Crystal record: In2Au4SbBi (Cccm)

This crystal was built from In2Au4SbBi (Fmmm) by rearranging the In and Sb atoms into a pattern of space group Cccm.

How was it computed?
Structure relaxed by PBEsol in the program VASP. Relaxed separately: the machine-learned potential PET-MAD-S 1.6.

Computing times, on virtual CPUs of a shared Intel Xeon server
Method | k-points | One run
PBEsol (VASP) | 5×5×4 | not given
r2SCAN (GPAW) | 5×5×4 | 28 min on 8 CPUs
rMS-RPBEl (VASP) | 5×5×4 | not given
HSE06 (VASP) | 6×6×4 | not given
PET-MAD-S 1.6 | n/a | under 1 s on 1 CPU
One run is the wall time to compute the 16-atom cell from scratch, at fixed geometry with those k-points, plus any analysis of its bands, orbitals and charges, which differs between methods. HSE06 (VASP) takes its exact exchange from every second k-point along each axis.

A machine-learned potential finds that this structure, once disturbed, distorts and gains at least 38 meV per atom. The density of states is a broadened average over interpolated bands, and can be 20% or more from the value at the Fermi level itself. The k-mesh alone changes the proportions of a cell here by 1.9%, so axial ratios and single lattice constants are uncertain by about that much.

Where are the atoms?
The crystal is orthorhombic (Cccm). Its primitive cell in fractional coordinates:
a, b, c = 6.997, 6.997, 7.925 Å; α, β, γ = 90°, 90°, 108.47°
In 0.5 0 0.25
In 0.5 0 0.75
In 0 0 0.5
In 0.5 0.5 0
Sb 0 0.5 0.75
Sb 0 0.5 0.25
Au 0.25 0.25 0.25
Au 0.75 0.75 0.75
Au 0.75 0.75 0.25
Au 0.25 0.25 0.75
Au 0.7579 0.2432 0.5
Au 0.2568 0.7421 0
Au 0.2421 0.7568 0.5
Au 0.7432 0.2579 0
Bi 0 0 0
Bi 0.5 0.5 0.5

What does the calculation predict?
Formation energy (eV/atom): PBEsol gives −0.072, PET-MAD-S 1.6 gives −0.071
Volume per atom (Å³): PBEsol gives 23.00, PET-MAD-S 1.6 gives 23.54
Density of states within 0.4 eV of E_F (states/eV per atom): PBEsol gives 0.41

It has no band gap in PBEsol. It has none in HSE06 either. With 6×6×5 k-points in place of 5×5×4, PBEsol gives a density of states within 0.4 eV of E_F of 0.46 states/eV per atom.

What is known of its stability?
At 0 K, PET-MAD-S 1.6 finds almost no stiffness against one strain. In PBEsol another ordering, of space group Fmmm, lies 10 meV/atom lower.